Crystal record: TaSnC2 (P-4m2)

TaSnC2 was built from SiC (F-43m) by replacing 50% of the Si by W in an ordered pattern, then replacing W by Sn, then replacing Si by Ta.

Method
VASP relaxed the cell in PBEsol, with PBE PAW potentials (C, Sn_d, Ta_pv), a 520 eV cutoff, Gaussian smearing of 0.1 eV. That geometry also served for PBE+SOC (GPAW). A copy was also relaxed with the machine-learned potential MACE-MPA-0.

Computing times, on virtual CPUs of a shared server
Method | k-points | One run
PBEsol (VASP) | 11×11×8 | not given
PBE+SOC (GPAW) | 11×11×8 | 4.8 min on 2 CPUs
r2SCAN (GPAW) | 11×11×8 | 2.8 min on 2 CPUs
MACE-MPA-0 | n/a | 1.5 s on 1 CPU
One run is the wall time to compute the 4-atom cell from scratch, at fixed geometry with those k-points, plus any analysis of its bands, orbitals and charges, which differs between methods.

The density of states is a broadened average over interpolated bands, and can be 20% or more from the value at the Fermi level itself. The formation energy's elemental references include diamond-cubic C. The Fermi velocity is from interpolated bands, which at times puts it 10 to 20% too low.

Structure
data_TaSnC2
_symmetry_space_group_name_H-M 'P-4m2'
_symmetry_Int_Tables_number 115
_cell_length_a 3.479
_cell_length_b 3.479
_cell_length_c 4.992
_cell_angle_alpha 90
_cell_angle_beta 90
_cell_angle_gamma 90
loop_
_atom_site_label
_atom_site_fract_x
_atom_site_fract_y
_atom_site_fract_z
C1 0 0.5 0.2719
Sn1 0.5 0.5 0
Ta1 0 0 0.5

Properties
Property | PBEsol | PBE+SOC | MACE-MPA-0
Formation energy (eV/atom) | 0.561 | n/a | 0.417
Volume per atom (Å³) | 15.11 | n/a | 15.65
Bulk modulus (GPa) | n/a | n/a | 114
Density of states at E_F (states/eV per atom) | 0.41 | 0.45 | n/a
Highest phonon at Γ (cm⁻¹) | 642 | n/a | 500
Mean Fermi velocity (10⁵ m/s) | 5.2 | 4.7 | n/a

It has no band gap in PBEsol, and the states at the Fermi level are mainly Ta d.

Stability
At 0 K, PBEsol finds no imaginary vibration at the zone centre. In PBEsol it is unstable against its elements.